Cu2CoAuP2 (Pmn21)

Cu2CoAuP2 was derived from Mn2CoAuP2 (Pmn21; itself made from CoWP by substitution) by replacing Mn by Cu.

How was it computed?
PBE: plane-wave DFT (VASP), gave the structure
PET-OMat-S: machine-learned potential, relaxed for itself
r2SCAN+rVV10: meta-GGA DFT (VASP), at the PBE geometry

Computing times, on virtual CPUs of a shared server
Method | k-points | One run
PBE (VASP) | 8×5×4 | 2.3 min on 4 CPUs
r2SCAN+rVV10 (VASP) | 8×5×4 | 7.1 min on 8 CPUs
PET-OMat-S | n/a | under 1 s on 1 CPU
One run is the wall time to compute the 12-atom cell from scratch, at fixed geometry with those k-points, plus any analysis of its bands, orbitals and charges, which differs between methods.

An atom moved by 1.5 Å as the cell relaxed, so its bonds may not be those that it was built with. The cell's proportions changed by 39% as it relaxed. A machine-learned potential finds that this structure, once disturbed, distorts and gains at least 27 meV per atom. The density of states is a broadened average over interpolated bands, and can be 20% or more from the value at the Fermi level itself. The properties listed below are for a state with no moment on Co. The formation energy's elemental references include orthorhombic P.

Where are the atoms?
Orthorhombic, Pmn21 (No. 31), with a = 3.540 Å, b = 7.688 Å, c = 6.332 Å
P 2a (0, 0.327, 0.246), 2a (0, 0.972, 0.183)
Cu 2a (0, 0.161, 0.903), 2a (0, 0.595, 0.543)
Co 2a (0, 0.107, 0.490)
Au 2a (0, 0.649, 0.136)

What is known of its stability?
At 0 K, PET-OMat-S finds it unstable against strain.

What does the calculation predict?
Method | Formation energy (eV/atom) | Volume per atom (Å³) | Density of states within 0.4 eV of E_F (states/eV per atom)
PBE | −0.045 | 14.36 | 0.52
PET-OMat-S | −0.056 | 14.33 | n/a
r2SCAN+rVV10 | n/a | n/a | 0.47

It has no band gap in PBE.